Relaxed structures: RbLaTl2I6

In RbLaTl2I6, every Rb atom was replaced by K or Cs. Each began in the structure of RbLaTl2I6, and the atoms and the lattice relaxed within its symmetry.

RbLaTl2I6 (R3), relaxed in MS1 (VASP):
{"group": "R3", "cell": {"a": 8.813, "c": 23.31}, "sites": [["I", "9b", 0.0146, 0.3756, 0.2283], ["I", "9b", 0.0182, 0.7277, 0.4018], ["La", "3a", 0, 0, 0.489], ["Rb", "3a", 0, 0, 0.0003], ["Tl", "3a", 0, 0, 0.2933], ["Tl", "3a", 0, 0, 0.8044]]}

RbLaTl2I6 (R3), relaxed in revM06 (VASP) (doubtful: it relaxed to a cell whose proportions differ from the given one's by over 8%):
{"group": "R3", "cell": {"a": 8.998, "c": 21.513}, "sites": [["I", "9b", 0.0071, 0.7277, 0.3983], ["I", "9b", 0.0103, 0.3935, 0.2361], ["La", "3a", 0, 0, 0.4923], ["Rb", "3a", 0, 0, 0.0096], ["Tl", "3a", 0, 0, 0.2763], ["Tl", "3a", 0, 0, 0.7958]]}

RbLaTl2I6 (R3), relaxed in WC (SIESTA):
{"group": "R3", "cell": {"a": 8.695, "c": 21.719}, "sites": [["I", "9b", 0.0537, 0.3422, 0.0991], ["I", "9b", 0.0776, 0.7071, 0.2725], ["La", "3a", 0, 0, 0.5113], ["Rb", "3a", 0, 0, 0.9849], ["Tl", "3a", 0, 0, 0.1938], ["Tl", "3a", 0, 0, 0.7181]]}

KLaTl2I6 (R3), relaxed in PBEsol (our DFT code):
{"group": "R3", "cell": {"a": 8.578, "c": 21.979}, "sites": [["I", "9b", 0.005, 0.3803, 0.2324], ["I", "9b", 0.0094, 0.7201, 0.3988], ["K", "3a", 0, 0, 0.0022], ["La", "3a", 0, 0, 0.4899], ["Tl", "3a", 0, 0, 0.2891], ["Tl", "3a", 0, 0, 0.8025]]}

KLaTl2I6 (R3), relaxed in MS1 (VASP):
{"group": "R3", "cell": {"a": 8.744, "c": 22.966}, "sites": [["I", "9b", 0.0083, 0.3797, 0.2302], ["I", "9b", 0.0493, 0.6696, 0.0687], ["K", "3a", 0, 0, 0.9976], ["La", "3a", 0, 0, 0.4897], ["Tl", "3a", 0, 0, 0.2925], ["Tl", "3a", 0, 0, 0.8008]]}

KLaTl2I6 (R3), relaxed in revM06 (VASP) (doubtful: it relaxed to a cell whose proportions differ from the given one's by over 8%):
{"group": "R3", "cell": {"a": 8.919, "c": 21.184}, "sites": [["I", "9b", 0.0038, 0.3948, 0.2379], ["I", "9b", 0.062, 0.684, 0.0671], ["K", "3a", 0, 0, 0.0048], ["La", "3a", 0, 0, 0.4942], ["Tl", "3a", 0, 0, 0.2747], ["Tl", "3a", 0, 0, 0.7882]]}

KLaTl2I6 (R3), relaxed in WC (SIESTA):
{"group": "R3", "cell": {"a": 8.662, "c": 21.34}, "sites": [["I", "9b", 0.003, 0.388, 0.2359], ["I", "9b", 0.0188, 0.7298, 0.3949], ["K", "3a", 0, 0, 0.0114], ["La", "3a", 0, 0, 0.4906], ["Tl", "3a", 0, 0, 0.2807], ["Tl", "3a", 0, 0, 0.8019]]}

CsLaTl2I6 (R3), relaxed in PBEsol (our DFT code):
{"group": "R3", "cell": {"a": 8.65, "c": 22.756}, "sites": [["Cs", "3a", 0, 0, 0.9905], ["I", "9b", 0.0407, 0.3519, 0.1047], ["I", "9b", 0.087, 0.7257, 0.2692], ["La", "3a", 0, 0, 0.5132], ["Tl", "3a", 0, 0, 0.1887], ["Tl", "3a", 0, 0, 0.7089]]}

CsLaTl2I6 (R3), relaxed in r2SCAN (our DFT code):
{"group": "R3", "cell": {"a": 8.828, "c": 23.331}, "sites": [["Cs", "3a", 0, 0, 0.0061], ["I", "9b", 0.0185, 0.3115, 0.561], ["I", "9b", 0.0316, 0.6173, 0.0662], ["La", "3a", 0, 0, 0.487], ["Tl", "3a", 0, 0, 0.2919], ["Tl", "3a", 0, 0, 0.8103]]}

CsLaTl2I6 (R3), relaxed in MS1 (VASP):
{"group": "R3", "cell": {"a": 8.869, "c": 23.724}, "sites": [["Cs", "3a", 0, 0, 0.9952], ["I", "9b", 0.0367, 0.3559, 0.1074], ["I", "9b", 0.0811, 0.7137, 0.2655], ["La", "3a", 0, 0, 0.5122], ["Tl", "3a", 0, 0, 0.191], ["Tl", "3a", 0, 0, 0.7058]]}

CsLaTl2I6 (R3), relaxed in revM06 (VASP) (doubtful: it relaxed to a cell whose proportions differ from the given one's by over 8%):
{"group": "R3", "cell": {"a": 9.017, "c": 22.1}, "sites": [["Cs", "3a", 0, 0, 0.0179], ["I", "9b", 0.0192, 0.3918, 0.2333], ["I", "9b", 0.0395, 0.6211, 0.0621], ["La", "3a", 0, 0, 0.4883], ["Tl", "3a", 0, 0, 0.2787], ["Tl", "3a", 0, 0, 0.806]]}

CsLaTl2I6 (R3), relaxed in WC (SIESTA):
{"group": "R3", "cell": {"a": 8.689, "c": 22.244}, "sites": [["Cs", "3a", 0, 0, 0.0201], ["I", "9b", 0.0157, 0.3864, 0.2323], ["I", "9b", 0.0278, 0.5979, 0.0598], ["La", "3a", 0, 0, 0.4859], ["Tl", "3a", 0, 0, 0.2833], ["Tl", "3a", 0, 0, 0.8113]]}

CsLaTl2I6 (R3), held on the lattice of RbLaTl2I6, relaxed in HSE06 (our DFT code):
{"group": "R3", "cell": {"a": 8.826, "c": 23.174}, "sites": [["Cs", "3a", 0, 0, 0.0071], ["I", "9b", 0.0207, 0.3755, 0.2278], ["I", "9b", 0.0356, 0.622, 0.0665], ["La", "3a", 0, 0, 0.4878], ["Tl", "3a", 0, 0, 0.2909], ["Tl", "3a", 0, 0, 0.8084]]}

CsLaTl2I6 (R3), held on the lattice of RbLaTl2I6, relaxed in PBEsol (our DFT code):
{"group": "R3", "cell": {"a": 8.627, "c": 22.318}, "sites": [["Cs", "3a", 0, 0, 0.0135], ["I", "9b", 0.0176, 0.3784, 0.2304], ["I", "9b", 0.0262, 0.6031, 0.0621], ["La", "3a", 0, 0, 0.4863], ["Tl", "3a", 0, 0, 0.2879], ["Tl", "3a", 0, 0, 0.8116]]}

CsLaTl2I6 (R3), held on the lattice of RbLaTl2I6, relaxed in r2SCAN (our DFT code):
{"group": "R3", "cell": {"a": 8.785, "c": 22.85}, "sites": [["Cs", "3a", 0, 0, 0.9901], ["I", "9b", 0.0435, 0.3543, 0.1039], ["I", "9b", 0.0838, 0.722, 0.2692], ["La", "3a", 0, 0, 0.5136], ["Tl", "3a", 0, 0, 0.1889], ["Tl", "3a", 0, 0, 0.7112]]}

CsLaTl2I6 (R3), held on the lattice of RbLaTl2I6, relaxed in MS1 (VASP):
{"group": "R3", "cell": {"a": 8.81, "c": 23.327}, "sites": [["Cs", "3a", 0, 0, 0.9926], ["I", "9b", 0.0377, 0.3556, 0.1062], ["I", "9b", 0.0831, 0.7196, 0.2671], ["La", "3a", 0, 0, 0.5129], ["Tl", "3a", 0, 0, 0.1896], ["Tl", "3a", 0, 0, 0.708]]}

CsLaTl2I6 (R3), held on the lattice of RbLaTl2I6, relaxed in revM06 (VASP) (doubtful: it relaxed to a cell whose proportions differ from the given one's by over 8%):
{"group": "R3", "cell": {"a": 9.002, "c": 21.485}, "sites": [["Cs", "3a", 0, 0, 0.0247], ["I", "9b", 0.015, 0.3932, 0.235], ["I", "9b", 0.041, 0.6205, 0.06], ["La", "3a", 0, 0, 0.4893], ["Tl", "3a", 0, 0, 0.274], ["Tl", "3a", 0, 0, 0.8041]]}

CsLaTl2I6 (R3), held on the lattice of RbLaTl2I6, relaxed in WC (SIESTA):
{"group": "R3", "cell": {"a": 8.696, "c": 21.713}, "sites": [["Cs", "3a", 0, 0, 0.9762], ["I", "9b", 0.0557, 0.347, 0.0994], ["I", "9b", 0.0964, 0.7345, 0.2751], ["La", "3a", 0, 0, 0.5137], ["Tl", "3a", 0, 0, 0.1896], ["Tl", "3a", 0, 0, 0.72]]}
